Relaxed structures: NbMo2Pt2Si6

In NbMo2Pt2Si6, a fraction x of the Mo atoms was replaced by W. Every composition used one cell of 11 atoms with 2 of these sites, and the atoms and the lattice relaxed.

NbMo2Pt2Si6 (Cm), relaxed in r2SCAN+SOC:
{"group": "Cm", "cell": {"a": 8.831, "b": 3.327, "c": 11.133, "beta": 104.03}, "sites": [["Mo", "2a", 0.1489, 0, 0.6205], ["Mo", "2a", 0.4483, 0.5, 0.391], ["Nb", "2a", 0.4658, 0.5, 0.0025], ["Pt", "2a", 0.1822, 0, 0.2465], ["Pt", "2a", 0.4968, 0, 0.7731], ["Si", "2a", 0.1833, 0.5, 0.4449], ["Si", "2a", 0.2084, 0.5, 0.0865], ["Si", "2a", 0.2181, 0, 0.9146], ["Si", "2a", 0.295, 0.5, 0.7742], ["Si", "2a", 0.4035, 0, 0.5492], ["Si", "2a", 0.4498, 0, 0.1971]]}

NbMo2Pt2Si6 (Cm), relaxed in HSE12s:
{"group": "Cm", "cell": {"a": 8.794, "b": 3.302, "c": 11.116, "beta": 104.13}, "sites": [["Mo", "2a", 0.1471, 0, 0.6185], ["Mo", "2a", 0.4486, 0.5, 0.3923], ["Nb", "2a", 0.4656, 0.5, 0.0019], ["Pt", "2a", 0.1821, 0, 0.2461], ["Pt", "2a", 0.4976, 0, 0.7732], ["Si", "2a", 0.1826, 0.5, 0.4444], ["Si", "2a", 0.2082, 0.5, 0.0863], ["Si", "2a", 0.2213, 0, 0.9177], ["Si", "2a", 0.2947, 0.5, 0.7719], ["Si", "2a", 0.4023, 0, 0.5495], ["Si", "2a", 0.4499, 0, 0.1983]]}

NbMoWPt2Si6 (Cm), relaxed in PBEsol:
{"group": "Cm", "cell": {"a": 8.859, "b": 3.302, "c": 11.084, "beta": 104.0}, "sites": [["Mo", "2a", 0.4473, 0.5, 0.3912], ["Nb", "2a", 0.4668, 0.5, 0.002], ["Pt", "2a", 0.0007, 0.5, 0.7744], ["Pt", "2a", 0.1813, 0, 0.2471], ["Si", "2a", 0.1803, 0.5, 0.4427], ["Si", "2a", 0.209, 0.5, 0.0866], ["Si", "2a", 0.2186, 0, 0.9143], ["Si", "2a", 0.2986, 0.5, 0.7745], ["Si", "2a", 0.402, 0, 0.5497], ["Si", "2a", 0.4481, 0, 0.1968], ["W", "2a", 0.1474, 0, 0.6207]]}

NbMoWPt2Si6 (Cm), relaxed in r2SCAN+SOC:
{"group": "Cm", "cell": {"a": 8.826, "b": 3.326, "c": 11.151, "beta": 103.84}, "sites": [["Mo", "2a", 0.4481, 0.5, 0.392], ["Nb", "2a", 0.4665, 0.5, 0.0014], ["Pt", "2a", 0.1813, 0, 0.2454], ["Pt", "2a", 0.498, 0, 0.772], ["Si", "2a", 0.1808, 0.5, 0.444], ["Si", "2a", 0.209, 0.5, 0.0869], ["Si", "2a", 0.22, 0, 0.916], ["Si", "2a", 0.2958, 0.5, 0.7757], ["Si", "2a", 0.4027, 0, 0.5485], ["Si", "2a", 0.4493, 0, 0.1969], ["W", "2a", 0.1485, 0, 0.6211]]}

NbMoWPt2Si6 (Cm), relaxed in HSE06:
{"group": "Cm", "cell": {"a": 8.799, "b": 3.315, "c": 11.146, "beta": 103.78}, "sites": [["Mo", "2a", 0.4478, 0.5, 0.3927], ["Nb", "2a", 0.467, 0.5, 0.0008], ["Pt", "2a", 0.1811, 0, 0.2449], ["Pt", "2a", 0.4994, 0, 0.7725], ["Si", "2a", 0.1788, 0.5, 0.443], ["Si", "2a", 0.2091, 0.5, 0.0868], ["Si", "2a", 0.2239, 0, 0.9193], ["Si", "2a", 0.2959, 0.5, 0.7738], ["Si", "2a", 0.4013, 0, 0.5487], ["Si", "2a", 0.4494, 0, 0.1975], ["W", "2a", 0.1463, 0, 0.62]]}

NbMoWPt2Si6 (Cm), relaxed in HSE12s:
{"group": "Cm", "cell": {"a": 8.8, "b": 3.307, "c": 11.112, "beta": 103.87}, "sites": [["Mo", "2a", 0.4478, 0.5, 0.3924], ["Nb", "2a", 0.4666, 0.5, 0.0014], ["Pt", "2a", 0.1813, 0, 0.2453], ["Pt", "2a", 0.4991, 0, 0.7725], ["Si", "2a", 0.1793, 0.5, 0.443], ["Si", "2a", 0.2087, 0.5, 0.0866], ["Si", "2a", 0.223, 0, 0.9183], ["Si", "2a", 0.2962, 0.5, 0.774], ["Si", "2a", 0.4017, 0, 0.5487], ["Si", "2a", 0.449, 0, 0.1977], ["W", "2a", 0.1471, 0, 0.6202]]}

NbW2Pt2Si6 (Cm), relaxed in PBEsol:
{"group": "Cm", "cell": {"a": 8.839, "b": 3.305, "c": 11.129, "beta": 104.06}, "sites": [["Nb", "2a", 0.467, 0.5, 0.0016], ["Pt", "2a", 0.0008, 0.5, 0.7748], ["Pt", "2a", 0.1812, 0, 0.2465], ["Si", "2a", 0.1804, 0.5, 0.4435], ["Si", "2a", 0.2094, 0.5, 0.0863], ["Si", "2a", 0.219, 0, 0.915], ["Si", "2a", 0.2981, 0.5, 0.7747], ["Si", "2a", 0.4023, 0, 0.5506], ["Si", "2a", 0.4481, 0, 0.1959], ["W", "2a", 0.1469, 0, 0.6197], ["W", "2a", 0.4471, 0.5, 0.3914]]}

NbW2Pt2Si6 (Cm), relaxed in r2SCAN+SOC:
{"group": "Cm", "cell": {"a": 8.8, "b": 3.326, "c": 11.207, "beta": 103.89}, "sites": [["Nb", "2a", 0.4668, 0.5, 0.0009], ["Pt", "2a", 0.1813, 0, 0.2446], ["Pt", "2a", 0.4979, 0, 0.7723], ["Si", "2a", 0.1806, 0.5, 0.4448], ["Si", "2a", 0.2095, 0.5, 0.0867], ["Si", "2a", 0.2207, 0, 0.9171], ["Si", "2a", 0.295, 0.5, 0.7759], ["Si", "2a", 0.4033, 0, 0.5492], ["Si", "2a", 0.4495, 0, 0.1966], ["W", "2a", 0.1479, 0, 0.6198], ["W", "2a", 0.4476, 0.5, 0.392]]}

NbW2Pt2Si6 (Cm), relaxed in HSE06:
{"group": "Cm", "cell": {"a": 8.771, "b": 3.313, "c": 11.233, "beta": 103.87}, "sites": [["Nb", "2a", 0.4679, 0.5, 0.9998], ["Pt", "2a", 0.181, 0, 0.2433], ["Pt", "2a", 0.4987, 0, 0.7723], ["Si", "2a", 0.1783, 0.5, 0.444], ["Si", "2a", 0.2102, 0.5, 0.0867], ["Si", "2a", 0.2253, 0, 0.9209], ["Si", "2a", 0.2947, 0.5, 0.7746], ["Si", "2a", 0.4015, 0, 0.5495], ["Si", "2a", 0.4502, 0, 0.1969], ["W", "2a", 0.1456, 0, 0.619], ["W", "2a", 0.4467, 0.5, 0.393]]}

NbW2Pt2Si6 (Cm), relaxed in HSE12s:
{"group": "Cm", "cell": {"a": 8.77, "b": 3.306, "c": 11.206, "beta": 103.94}, "sites": [["Nb", "2a", 0.4674, 0.5, 0.0002], ["Pt", "2a", 0.1812, 0, 0.2434], ["Pt", "2a", 0.4983, 0, 0.7721], ["Si", "2a", 0.1789, 0.5, 0.4442], ["Si", "2a", 0.2099, 0.5, 0.0866], ["Si", "2a", 0.2247, 0, 0.9205], ["Si", "2a", 0.2948, 0.5, 0.7747], ["Si", "2a", 0.4016, 0, 0.5494], ["Si", "2a", 0.45, 0, 0.1971], ["W", "2a", 0.1461, 0, 0.6191], ["W", "2a", 0.4469, 0.5, 0.3927]]}
